Orthorhombic Pt5Cu2Ga from first principles

The starting structure is a calculated one from the Alexandria database (agm005968046).

Structure relaxed by r2SCAN in our DFT code. Also run on that structure: the hybrid HSE06 (our DFT code). Relaxed separately: PBEsol (our DFT code) and the machine-learned potential PET-OMAD-S.

Computing times, on virtual CPUs of a shared AMD EPYC server
Method | k-points | One run
r2SCAN (our DFT code) | 6×3×9 | 2.1 min on 1 CPU
r2SCAN (VASP) | 6×3×9 | not given
PBEsol (our DFT code) | 6×3×9 | 90 s on 1 CPU
r2SCAN+SOC (our DFT code) | 6×3×9 | 61 s on 6 CPUs
HSE06 (our DFT code) | 6×3×9 | 77 s on 12 CPUs
HISS (our DFT code) | 6×3×9 | 66 s on 12 CPUs
PET-OMAD-S | n/a | under 1 s on 1 CPU
One run is the wall time to compute the 16-atom cell from scratch, at fixed geometry with those k-points, plus any analysis of its bands, orbitals and charges, which differs between methods.

HSE06 tends to make a metal's bands too wide and its moments too large, so a GGA is often nearer to measurement. The density of states is a broadened average over interpolated bands, and can be 20% or more from the value at the Fermi level itself.

The crystal is orthorhombic (Pbam). Its primitive cell in POSCAR format:
Pt5Cu2Ga
1.0
5.3929 0 0
0 10.7156 0
0 0 3.9366
Cu Ga Pt
4 2 10
Direct
0.2089 0.8659 0.5
0.7911 0.1341 0.5
0.7089 0.6341 0.5
0.2911 0.3659 0.5
0 0.5 0
0.5 0 0
0 0 0
0.5 0.5 0
0.0401 0.2584 0
0.9599 0.7416 0
0.5401 0.2416 0
0.4599 0.7584 0
0.2141 0.6127 0.5
0.7859 0.3873 0.5
0.7141 0.8873 0.5
0.2859 0.1127 0.5

Formation energy (eV/atom): r2SCAN gives −0.320, PBEsol gives −0.289, PET-OMAD-S gives −0.291
Volume per atom (Å³): r2SCAN gives 14.22, PBEsol gives 14.00, PET-OMAD-S gives 13.98
Bulk modulus (GPa): PBEsol gives 237, PET-OMAD-S gives 217
Density of states within 0.4 eV of E_F (states/eV per atom): r2SCAN gives 0.58, HSE06 gives 0.42, PBEsol gives 0.64
Shear modulus (GPa): PBEsol gives 70, PET-OMAD-S gives 64
Debye temperature from elasticity (K): PBEsol gives 279, PET-OMAD-S gives 268

It has no band gap in r2SCAN, and the states at the Fermi level are mainly Pt d. It has none in HSE06 or HISS either.

At 0 K, PBEsol finds no imaginary vibration at the zone centre.